Ba2Ca2Sb2Se (I4/mmm)

The starting structure is a calculated one from the Alexandria database (agm004542041).

The geometry is from HSE06 (VASP, 520 eV cutoff) under symmetry constraints. Values from r2SCAN (VASP) and the machine-learned potential SevenNet-0 follow a separate relaxation.

Computing times, on virtual CPUs of a shared Intel Xeon server
Method | k-points | One run
HSE06 (VASP) | 3×3×3 | not given
r2SCAN (VASP) | 5×5×5 | not given
GLLB-SC (GPAW) | 5×5×5 | 8.1 min on 2 CPUs
TASK (GPAW) | 5×5×5 | 26 min on 2 CPUs
MN12-SX (VASP) | 3×3×3 | not given
SevenNet-0 | n/a | under 1 s on 1 CPU
One run is the wall time to compute the 7-atom cell from scratch, at fixed geometry with those k-points, plus any analysis of its bands, orbitals and charges, which differs between methods. Semilocal runs correct the energies, forces and stresses of HSE06 (VASP) for a coarse k-mesh, and a single run's time leaves them out.

A machine-learned potential finds that this structure, once disturbed, distorts and gains at least 36 meV per atom. Spin-orbit coupling is left out of the properties listed below, though the crystal holds Sb. The HSE06 k-mesh is coarse, which can put its gap about 0.05 eV off.

The crystal is tetragonal (I4/mmm). Its primitive cell in POSCAR format:
Ba2Ca2Sb2Se
1.0
0 -5.3673 0
-5.3673 0 0
2.6837 -2.6837 -9.038
Ca Se Sb Ba
2 1 2 2
Direct
0.5 0 0
0 0.5 0
0 0 0
0.3738 0.6262 0.2525
0.6262 0.3738 0.7475
0.177 0.823 0.6459
0.823 0.177 0.3541

At 0 K, local-orbital WC in the program SIESTA finds no imaginary vibration at the zone centre, though SevenNet-0 finds a vibration that is very soft or unstable.

Band gap (eV): HSE06 gives 1.04, r2SCAN gives 0.82
Formation energy (eV/atom): HSE06 gives −1.440, r2SCAN gives −1.518, SevenNet-0 gives −1.282
Volume per atom (Å³): HSE06 gives 37.20, r2SCAN gives 37.36, SevenNet-0 gives 37.54
Bulk modulus (GPa): SevenNet-0 gives 26
Harmonic-mean electron mass (m_e): HSE06 gives 0.264, r2SCAN gives 0.265
Harmonic-mean hole mass (m_e): HSE06 gives 0.45, r2SCAN gives 0.49

In HSE06 the gap is indirect. TASK in the program GPAW disagrees on the band gap, giving 1.59 eV. GLLB-SC in the program GPAW disagrees on the band gap, giving 1.57 eV.